Relaxed structures: LiSbF2Br2

Films of LiSbF2Br2 with (100) faces were cut to different thicknesses. Each has the bulk's composition, and bare surfaces. Indices refer to the conventional cell of the ordered crystal (Pmn21). The in-plane lattice was held at the bulk's, and all atoms relaxed.

LiSbF2Br2 (Pmn21), relaxed in PBEsol (VASP):
{"group": "Pmn2_1", "cell": {"a": 3.903, "b": 6.746, "c": 9.13}, "sites": [["Br", "2a", 0, 0.1926, 0.1526], ["Br", "2a", 0, 0.6965, 0.3134], ["F", "2a", 0, 0.1848, 0.5165], ["F", "2a", 0, 0.5951, 0.9696], ["Li", "2a", 0, 0.8837, 0.9793], ["Sb", "2a", 0, 0.4927, 0.5685]]}

The (100) surface of LiSbF2Br2 (Pmn21), 3.9 Å film, relaxed in PBEsol (VASP):
12
Lattice="6.7437 0 0 0 9.134 0 0 0 14.9569" pbc="T T F"
F 1.633 8.951 5.871
Br 4.503 1.442 6.055
F 4.236 4.688 6.72
Sb 3.393 8.354 6.73
Br 0.966 3.312 6.785
Li 0.661 0.654 7.187
Li 6.083 5.221 7.77
F 2.508 0.121 8.236
Sb 3.351 3.787 8.227
Br 5.777 7.879 8.172
Br 2.24 6.009 8.902
F 5.111 4.384 9.086

The (100) surface of LiSbF2Br2 (Pmn21), 5.9 Å film, relaxed in PBEsol (VASP):
18
Lattice="6.7437 0 0 0 9.134 0 0 0 16.9138" pbc="T T F"
Br 4.443 1.468 5.466
Br 1.236 3.305 6.478
Sb 3.384 8.593 6.645
F 1.529 0.187 6.696
Li 5.625 3.653 6.84
F 4.393 5.046 6.973
F 3.177 0.635 8.457
Li 1.172 1.239 8.457
F 4.963 2.997 8.457
Sb 3.187 4.273 8.457
Br 1.898 6.742 8.457
Br 5.503 8.116 8.457
F 4.393 5.046 9.941
Li 5.625 3.653 10.073
F 1.529 0.187 10.218
Sb 3.384 8.593 10.269
Br 1.236 3.305 10.436
Br 4.443 1.468 11.447

The (100) surface of LiSbF2Br2 (Pmn21), 7.8 Å film, relaxed in PBEsol (VASP):
24
Lattice="6.7437 0 0 0 9.134 0 0 0 18.8707" pbc="T T F"
Br 1.417 3.644 5.966
Br 4.67 1.691 6.165
F 4.521 4.859 6.292
F 1.572 8.982 6.563
Sb 3.503 8.389 6.736
Li 6.292 5.136 7.138
Sb 3.502 3.8 7.633
Br 2.288 6.287 8.2
Br 5.694 7.605 8.257
F 3.099 0.161 8.45
Li 1.106 9.113 8.466
F 5.488 4.27 8.552
F 1.256 8.837 10.319
Li 5.637 4.546 10.404
F 3.645 4.728 10.421
Br 1.05 3.038 10.613
Br 4.455 1.72 10.671
Sb 3.242 8.367 11.238
Li 0.451 0.569 11.733
Sb 3.241 3.822 12.134
F 5.171 4.415 12.307
F 2.223 0.292 12.579
Br 2.074 6.258 12.706
Br 5.326 8.211 12.904
